Relaxed structures: Ga2S2Te

In Ga2S2Te, every Ga atom was replaced by B, Sb or Bi. Each began in the structure of Ga2S2Te, and the atoms and the lattice relaxed within its symmetry.

Sb2S2Te (I41md), held on the lattice of Ga2S2Te, relaxed in PBE (VASP):
{"group": "I4_1md", "cell": {"a": 7.228, "c": 10.34}, "sites": [["S", "8b", 0, 0.247, 0.1763], ["Sb", "8b", 0, 0.2615, 0.913], ["Te", "4a", 0, 0, 0.4129]]}
